Relaxed structures: V4Au2CN

In V4Au2CN, one C atom in 4 was replaced by B, O or Si. All runs used one cell of 32 atoms, in which the atoms and the lattice relaxed.

V4Au2CN (P-3m1), relaxed in r2SCAN+rVV10:
{"group": "P-3m1", "cell": {"a": 2.924, "c": 13.133}, "sites": [["Au", "2d", "1/3", "2/3", 0.7482], ["C", "1a", 0, 0, 0], ["N", "1b", 0, 0, 0.5], ["V", "2d", "1/3", "2/3", 0.0814], ["V", "2d", "1/3", "2/3", 0.422]]}

V4Au2CN (P-3m1), relaxed in HSE06:
{"group": "P-3m1", "cell": {"a": 2.914, "c": 13.155}, "sites": [["Au", "2d", "1/3", "2/3", 0.748], ["C", "1a", 0, 0, 0], ["N", "1b", 0, 0, 0.5], ["V", "2d", "1/3", "2/3", 0.0797], ["V", "2d", "1/3", "2/3", 0.4238]]}

V4Au2CN (P-3m1), relaxed in HSE03:
{"group": "P-3m1", "cell": {"a": 2.917, "c": 13.166}, "sites": [["Au", "2d", "1/3", "2/3", 0.252], ["C", "1a", 0, 0, 0], ["N", "1b", 0, 0, 0.5], ["V", "2d", "1/3", "2/3", 0.5762], ["V", "2d", "1/3", "2/3", 0.9203]]}

B substituting for C in V4Au2CN (P-3m1), 1 in 4, relaxed in r2SCAN:
{"group": "P-3m1", "cell": {"a": 5.873, "c": 13.203}, "sites": [["Au", "2d", "1/3", "2/3", 0.2543], ["Au", "6i", 0.1668, 0.3337, 0.748], ["B", "1a", 0, 0, 0], ["C", "3e", 0, 0.5, 0], ["N", "1b", 0, 0, 0.5], ["N", "3f", 0, 0.5, 0.5], ["V", "2d", "1/3", "2/3", 0.5774], ["V", "2d", "1/3", "2/3", 0.9194], ["V", "6i", 0.1666, 0.3331, 0.4227], ["V", "6i", 0.1696, 0.3393, 0.0831]]}

B substituting for C in V4Au2CN (P-3m1), 1 in 4, relaxed in PBEsol:
{"group": "P-3m1", "cell": {"a": 5.824, "c": 13.153}, "sites": [["Au", "2d", "1/3", "2/3", 0.2541], ["Au", "6i", 0.1668, 0.3336, 0.7481], ["B", "1a", 0, 0, 0], ["C", "3e", 0, 0.5, 0], ["N", "1b", 0, 0, 0.5], ["N", "3f", 0, 0.5, 0.5], ["V", "2d", "1/3", "2/3", 0.5776], ["V", "2d", "1/3", "2/3", 0.919], ["V", "6i", 0.1666, 0.3332, 0.4225], ["V", "6i", 0.1698, 0.3396, 0.0834]]}

B substituting for C in V4Au2CN (P-3m1), 1 in 4, relaxed in r2SCAN+rVV10:
{"group": "P-3m1", "cell": {"a": 5.854, "c": 13.164}, "sites": [["Au", "2d", "1/3", "2/3", 0.2542], ["Au", "6i", 0.1668, 0.3336, 0.748], ["B", "1a", 0, 0, 0], ["C", "3e", 0, 0.5, 0], ["N", "1b", 0, 0, 0.5], ["N", "3f", 0, 0.5, 0.5], ["V", "2d", "1/3", "2/3", 0.5778], ["V", "2d", "1/3", "2/3", 0.9189], ["V", "6i", 0.1666, 0.3331, 0.4223], ["V", "6i", 0.1696, 0.3392, 0.0835]]}

B substituting for C in V4Au2CN (P-3m1), 1 in 4, relaxed in HSE06:
{"group": "P-3m1", "cell": {"a": 5.838, "c": 13.176}, "sites": [["Au", "2d", "1/3", "2/3", 0.2546], ["Au", "6i", 0.1668, 0.3336, 0.7481], ["B", "1a", 0, 0, 0], ["C", "3e", 0, 0.5, 0], ["N", "1b", 0, 0, 0.5], ["N", "3f", 0, 0.5, 0.5], ["V", "2d", "1/3", "2/3", 0.5762], ["V", "2d", "1/3", "2/3", 0.921], ["V", "6i", 0.1665, 0.3331, 0.4241], ["V", "6i", 0.17, 0.34, 0.0816]]}

B substituting for C in V4Au2CN (P-3m1), 1 in 4, relaxed in HSE03:
{"group": "P-3m1", "cell": {"a": 5.838, "c": 13.202}, "sites": [["Au", "2d", "1/3", "2/3", 0.2546], ["Au", "6i", 0.1668, 0.3336, 0.7479], ["B", "1a", 0, 0, 0], ["C", "3e", 0, 0.5, 0], ["N", "1b", 0, 0, 0.5], ["N", "3f", 0, 0.5, 0.5], ["V", "2d", "1/3", "2/3", 0.5761], ["V", "2d", "1/3", "2/3", 0.9206], ["V", "6i", 0.1665, 0.3331, 0.4241], ["V", "6i", 0.17, 0.34, 0.082]]}

O substituting for C in V4Au2CN (P-3m1), 1 in 4, relaxed in r2SCAN:
{"group": "P-3m1", "cell": {"a": 5.886, "c": 13.094}, "sites": [["Au", "2d", "1/3", "2/3", 0.2504], ["Au", "6i", 0.1661, 0.3323, 0.7484], ["C", "3e", 0, 0.5, 0], ["N", "1b", 0, 0, 0.5], ["N", "3f", 0, 0.5, 0.5], ["O", "1a", 0, 0, 0], ["V", "2d", "1/3", "2/3", 0.5779], ["V", "2d", "1/3", "2/3", 0.9185], ["V", "6i", 0.1669, 0.3338, 0.4224], ["V", "6i", 0.1701, 0.3402, 0.0804]]}

O substituting for C in V4Au2CN (P-3m1), 1 in 4, relaxed in PBEsol:
{"group": "P-3m1", "cell": {"a": 5.83, "c": 13.064}, "sites": [["Au", "2d", "1/3", "2/3", 0.2499], ["Au", "6i", 0.1663, 0.3326, 0.7484], ["C", "3e", 0, 0.5, 0], ["N", "1b", 0, 0, 0.5], ["N", "3f", 0, 0.5, 0.5], ["O", "1a", 0, 0, 0], ["V", "2d", "1/3", "2/3", 0.578], ["V", "2d", "1/3", "2/3", 0.9182], ["V", "6i", 0.1668, 0.3337, 0.4221], ["V", "6i", 0.1691, 0.3383, 0.0805]]}

O substituting for C in V4Au2CN (P-3m1), 1 in 4, relaxed in r2SCAN+rVV10:
{"group": "P-3m1", "cell": {"a": 5.865, "c": 13.062}, "sites": [["Au", "2d", "1/3", "2/3", 0.2504], ["Au", "6i", 0.1661, 0.3322, 0.7484], ["C", "3e", 0, 0.5, 0], ["N", "1b", 0, 0, 0.5], ["N", "3f", 0, 0.5, 0.5], ["O", "1a", 0, 0, 0], ["V", "2d", "1/3", "2/3", 0.5783], ["V", "2d", "1/3", "2/3", 0.9182], ["V", "6i", 0.1669, 0.3338, 0.422], ["V", "6i", 0.1699, 0.3397, 0.0808]]}

O substituting for C in V4Au2CN (P-3m1), 1 in 4, relaxed in HSE06:
{"group": "P-3m1", "cell": {"a": 5.848, "c": 13.076}, "sites": [["Au", "2d", "1/3", "2/3", 0.2501], ["Au", "6i", 0.1661, 0.3323, 0.7482], ["C", "3e", 0, 0.5, 0], ["N", "1b", 0, 0, 0.5], ["N", "3f", 0, 0.5, 0.5], ["O", "1a", 0, 0, 0], ["V", "2d", "1/3", "2/3", 0.5764], ["V", "2d", "1/3", "2/3", 0.92], ["V", "6i", 0.167, 0.334, 0.4238], ["V", "6i", 0.1704, 0.3407, 0.0791]]}

O substituting for C in V4Au2CN (P-3m1), 1 in 4, relaxed in HSE03:
{"group": "P-3m1", "cell": {"a": 5.851, "c": 13.09}, "sites": [["Au", "2d", "1/3", "2/3", 0.2501], ["Au", "6i", 0.1662, 0.3323, 0.7482], ["C", "3e", 0, 0.5, 0], ["N", "1b", 0, 0, 0.5], ["N", "3f", 0, 0.5, 0.5], ["O", "1a", 0, 0, 0], ["V", "2d", "1/3", "2/3", 0.5765], ["V", "2d", "1/3", "2/3", 0.9199], ["V", "6i", 0.1669, 0.3339, 0.4237], ["V", "6i", 0.1701, 0.3402, 0.0791]]}

Si substituting for C in V4Au2CN (P-3m1), 1 in 4, relaxed in r2SCAN:
{"group": "P-3m1", "cell": {"a": 5.972, "c": 13.149}, "sites": [["Au", "2d", "1/3", "2/3", 0.2625], ["Au", "6i", 0.167, 0.334, 0.747], ["C", "3e", 0, 0.5, 0], ["N", "1b", 0, 0, 0.5], ["N", "3f", 0, 0.5, 0.5], ["Si", "1a", 0, 0, 0], ["V", "2d", "1/3", "2/3", 0.5771], ["V", "2d", "1/3", "2/3", 0.9189], ["V", "6i", 0.1662, 0.3323, 0.4242], ["V", "6i", 0.1844, 0.3687, 0.088]]}

Si substituting for C in V4Au2CN (P-3m1), 1 in 4, relaxed in PBEsol:
{"group": "P-3m1", "cell": {"a": 5.913, "c": 13.127}, "sites": [["Au", "2d", "1/3", "2/3", 0.2616], ["Au", "6i", 0.167, 0.3341, 0.7471], ["C", "3e", 0, 0.5, 0], ["N", "1b", 0, 0, 0.5], ["N", "3f", 0, 0.5, 0.5], ["Si", "1a", 0, 0, 0], ["V", "2d", "1/3", "2/3", 0.5771], ["V", "2d", "1/3", "2/3", 0.9187], ["V", "6i", 0.1662, 0.3324, 0.4238], ["V", "6i", 0.1842, 0.3685, 0.0885]]}

Si substituting for C in V4Au2CN (P-3m1), 1 in 4, relaxed in r2SCAN+rVV10:
{"group": "P-3m1", "cell": {"a": 5.951, "c": 13.113}, "sites": [["Au", "2d", "1/3", "2/3", 0.2625], ["Au", "6i", 0.167, 0.3341, 0.747], ["C", "3e", 0, 0.5, 0], ["N", "1b", 0, 0, 0.5], ["N", "3f", 0, 0.5, 0.5], ["Si", "1a", 0, 0, 0], ["V", "2d", "1/3", "2/3", 0.5774], ["V", "2d", "1/3", "2/3", 0.9185], ["V", "6i", 0.1661, 0.3322, 0.4238], ["V", "6i", 0.1841, 0.3683, 0.0885]]}

Si substituting for C in V4Au2CN (P-3m1), 1 in 4, relaxed in HSE06:
{"group": "P-3m1", "cell": {"a": 5.927, "c": 13.168}, "sites": [["Au", "2d", "1/3", "2/3", 0.2637], ["Au", "6i", 0.1668, 0.3336, 0.7472], ["C", "3e", 0, 0.5, 0], ["N", "1b", 0, 0, 0.5], ["N", "3f", 0, 0.5, 0.5], ["Si", "1a", 0, 0, 0], ["V", "2d", "1/3", "2/3", 0.576], ["V", "2d", "1/3", "2/3", 0.9203], ["V", "6i", 0.1663, 0.3326, 0.4258], ["V", "6i", 0.1852, 0.3705, 0.0868]]}

Si substituting for C in V4Au2CN (P-3m1), 1 in 4, relaxed in HSE03:
{"group": "P-3m1", "cell": {"a": 5.933, "c": 13.174}, "sites": [["Au", "2d", "1/3", "2/3", 0.2636], ["Au", "6i", 0.1669, 0.3337, 0.7471], ["C", "3e", 0, 0.5, 0], ["N", "1b", 0, 0, 0.5], ["N", "3f", 0, 0.5, 0.5], ["Si", "1a", 0, 0, 0], ["V", "2d", "1/3", "2/3", 0.5759], ["V", "2d", "1/3", "2/3", 0.9202], ["V", "6i", 0.1663, 0.3326, 0.4258], ["V", "6i", 0.1852, 0.3703, 0.0869]]}
